Relaxed structures: Pt6AgIn

In Pt6AgIn, one Ag atom in 4 was replaced by Li, Mg or Ni. All runs used one cell of 32 atoms, in which the atoms and the lattice relaxed.

Pt6AgIn (P4/mmm), relaxed in PBEsol:
{"group": "P4/mmm", "cell": {"a": 3.973, "c": 7.915}, "sites": [["Ag", "1c", 0.5, 0.5, 0], ["In", "1d", 0.5, 0.5, 0.5], ["Pt", "1a", 0, 0, 0], ["Pt", "1b", 0, 0, 0.5], ["Pt", "4i", 0, 0.5, 0.2483]]}

Pt6AgIn (P4/mmm), relaxed in HSE06:
{"group": "P4/mmm", "cell": {"a": 3.991, "c": 7.944}, "sites": [["Ag", "1c", 0.5, 0.5, 0], ["In", "1d", 0.5, 0.5, 0.5], ["Pt", "1a", 0, 0, 0], ["Pt", "1b", 0, 0, 0.5], ["Pt", "4i", 0, 0.5, 0.2496]]}

Pt6AgIn (P4/mmm), relaxed in HISS:
{"group": "P4/mmm", "cell": {"a": 3.982, "c": 7.908}, "sites": [["Ag", "1c", 0.5, 0.5, 0], ["In", "1d", 0.5, 0.5, 0.5], ["Pt", "1a", 0, 0, 0], ["Pt", "1b", 0, 0, 0.5], ["Pt", "4i", 0, 0.5, 0.2501]]}

Li substituting for Ag in Pt6AgIn (P4/mmm), 1 in 4, relaxed in r2SCAN:
{"group": "I4/mmm", "cell": {"a": 7.981, "c": 15.831}, "sites": [["Ag", "2b", 0, 0, 0.5], ["Ag", "4c", 0, 0.5, 0], ["In", "4d", 0, 0.5, 0.25], ["In", "4e", 0, 0, 0.2512], ["Li", "2a", 0, 0, 0], ["Pt", "8f", 0.25, 0.25, 0.25], ["Pt", "8h", 0.2468, 0.2468, 0], ["Pt", "16n", 0, 0.2455, 0.1226], ["Pt", "16n", 0, 0.252, 0.3758]]}

Li substituting for Ag in Pt6AgIn (P4/mmm), 1 in 4, relaxed in PBEsol:
{"group": "I4/mmm", "cell": {"a": 7.932, "c": 15.74}, "sites": [["Ag", "2a", 0, 0, 0], ["Ag", "4c", 0, 0.5, 0], ["In", "4d", 0, 0.5, 0.25], ["In", "4e", 0, 0, 0.249], ["Li", "2b", 0, 0, 0.5], ["Pt", "8f", 0.25, 0.25, 0.25], ["Pt", "8h", 0.2472, 0.2472, 0.5], ["Pt", "16n", 0, 0.2459, 0.3777], ["Pt", "16n", 0, 0.2518, 0.1237]]}

Li substituting for Ag in Pt6AgIn (P4/mmm), 1 in 4, relaxed in HSE06:
{"group": "I4/mmm", "cell": {"a": 7.966, "c": 15.792}, "sites": [["Ag", "2a", 0, 0, 0], ["Ag", "4c", 0, 0.5, 0], ["In", "4d", 0, 0.5, 0.25], ["In", "4e", 0, 0, 0.2483], ["Li", "2b", 0, 0, 0.5], ["Pt", "8f", 0.25, 0.25, 0.25], ["Pt", "8h", 0.2466, 0.2466, 0.5], ["Pt", "16n", 0, 0.245, 0.3773], ["Pt", "16n", 0, 0.2525, 0.1243]]}

Li substituting for Ag in Pt6AgIn (P4/mmm), 1 in 4, relaxed in HISS:
{"group": "I4/mmm", "cell": {"a": 7.948, "c": 15.723}, "sites": [["Ag", "2a", 0, 0, 0], ["Ag", "4c", 0, 0.5, 0], ["In", "4d", 0, 0.5, 0.25], ["In", "4e", 0, 0, 0.2479], ["Li", "2b", 0, 0, 0.5], ["Pt", "8f", 0.25, 0.25, 0.25], ["Pt", "8h", 0.2467, 0.2467, 0.5], ["Pt", "16n", 0, 0.2445, 0.3771], ["Pt", "16n", 0, 0.2529, 0.1244]]}

Mg substituting for Ag in Pt6AgIn (P4/mmm), 1 in 4, relaxed in r2SCAN:
{"group": "I4/mmm", "cell": {"a": 7.997, "c": 15.869}, "sites": [["Ag", "2a", 0, 0, 0], ["Ag", "4c", 0, 0.5, 0], ["In", "4d", 0, 0.5, 0.25], ["In", "4e", 0, 0, 0.2489], ["Mg", "2b", 0, 0, 0.5], ["Pt", "8f", 0.25, 0.25, 0.25], ["Pt", "8h", 0.2483, 0.2483, 0.5], ["Pt", "16n", 0, 0.2473, 0.3765], ["Pt", "16n", 0, 0.2514, 0.1243]]}

Mg substituting for Ag in Pt6AgIn (P4/mmm), 1 in 4, relaxed in PBEsol:
{"group": "I4/mmm", "cell": {"a": 7.945, "c": 15.792}, "sites": [["Ag", "2a", 0, 0, 0], ["Ag", "4c", 0, 0.5, 0], ["In", "4d", 0, 0.5, 0.25], ["In", "4e", 0, 0, 0.2491], ["Mg", "2b", 0, 0, 0.5], ["Pt", "8f", 0.25, 0.25, 0.25], ["Pt", "8h", 0.2488, 0.2488, 0.5], ["Pt", "16n", 0, 0.2479, 0.3767], ["Pt", "16n", 0, 0.2511, 0.1238]]}

Mg substituting for Ag in Pt6AgIn (P4/mmm), 1 in 4, relaxed in HSE06:
{"group": "I4/mmm", "cell": {"a": 7.982, "c": 15.833}, "sites": [["Ag", "2b", 0, 0, 0.5], ["Ag", "4c", 0, 0.5, 0], ["In", "4d", 0, 0.5, 0.25], ["In", "4e", 0, 0, 0.2516], ["Mg", "2a", 0, 0, 0], ["Pt", "8f", 0.25, 0.25, 0.25], ["Pt", "8h", 0.2482, 0.2482, 0], ["Pt", "16n", 0, 0.2467, 0.1237], ["Pt", "16n", 0, 0.2518, 0.3756]]}

Mg substituting for Ag in Pt6AgIn (P4/mmm), 1 in 4, relaxed in HISS:
{"group": "I4/mmm", "cell": {"a": 7.96, "c": 15.774}, "sites": [["Ag", "2a", 0, 0, 0], ["Ag", "4c", 0, 0.5, 0], ["In", "4d", 0, 0.5, 0.25], ["In", "4e", 0, 0, 0.2482], ["Mg", "2b", 0, 0, 0.5], ["Pt", "8f", 0.25, 0.25, 0.25], ["Pt", "8h", 0.2482, 0.2482, 0.5], ["Pt", "16n", 0, 0.2464, 0.3762], ["Pt", "16n", 0, 0.2521, 0.1247]]}

Ni substituting for Ag in Pt6AgIn (P4/mmm), 1 in 4, relaxed in r2SCAN:
{"group": "I4/mmm", "cell": {"a": 7.962, "c": 15.876}, "sites": [["Ag", "2b", 0, 0, 0.5], ["Ag", "4c", 0, 0.5, 0], ["In", "4d", 0, 0.5, 0.25], ["In", "4e", 0, 0, 0.2518], ["Ni", "2a", 0, 0, 0], ["Pt", "8f", 0.25, 0.25, 0.25], ["Pt", "8h", 0.2451, 0.2451, 0], ["Pt", "16n", 0, 0.2444, 0.1225], ["Pt", "16n", 0, 0.2515, 0.376]]}

Ni substituting for Ag in Pt6AgIn (P4/mmm), 1 in 4, relaxed in PBEsol:
{"group": "I4/mmm", "cell": {"a": 7.912, "c": 15.793}, "sites": [["Ag", "2b", 0, 0, 0.5], ["Ag", "4c", 0, 0.5, 0], ["In", "4d", 0, 0.5, 0.25], ["In", "4e", 0, 0, 0.2516], ["Ni", "2a", 0, 0, 0], ["Pt", "8f", 0.25, 0.25, 0.25], ["Pt", "8h", 0.2457, 0.2457, 0], ["Pt", "16n", 0, 0.2447, 0.1221], ["Pt", "16n", 0, 0.2514, 0.3763]]}

Ni substituting for Ag in Pt6AgIn (P4/mmm), 1 in 4, relaxed in HSE06:
{"group": "I4/mmm", "cell": {"a": 7.933, "c": 15.893}, "sites": [["Ag", "2a", 0, 0, 0], ["Ag", "4c", 0, 0.5, 0], ["In", "4d", 0, 0.5, 0.25], ["In", "4e", 0, 0, 0.2478], ["Ni", "2b", 0, 0, 0.5], ["Pt", "8f", 0.25, 0.25, 0.25], ["Pt", "8h", 0.243, 0.243, 0.5], ["Pt", "16n", 0, 0.245, 0.3766], ["Pt", "16n", 0, 0.2512, 0.1238]]}

Ni substituting for Ag in Pt6AgIn (P4/mmm), 1 in 4, relaxed in HISS:
{"group": "I4/mmm", "cell": {"a": 7.902, "c": 15.887}, "sites": [["Ag", "2a", 0, 0, 0], ["Ag", "4c", 0, 0.5, 0], ["In", "4d", 0, 0.5, 0.25], ["In", "4e", 0, 0, 0.2478], ["Ni", "2b", 0, 0, 0.5], ["Pt", "8f", 0.25, 0.25, 0.25], ["Pt", "8h", 0.2406, 0.2406, 0.5], ["Pt", "16n", 0, 0.2461, 0.3759], ["Pt", "16n", 0, 0.2505, 0.1238]]}
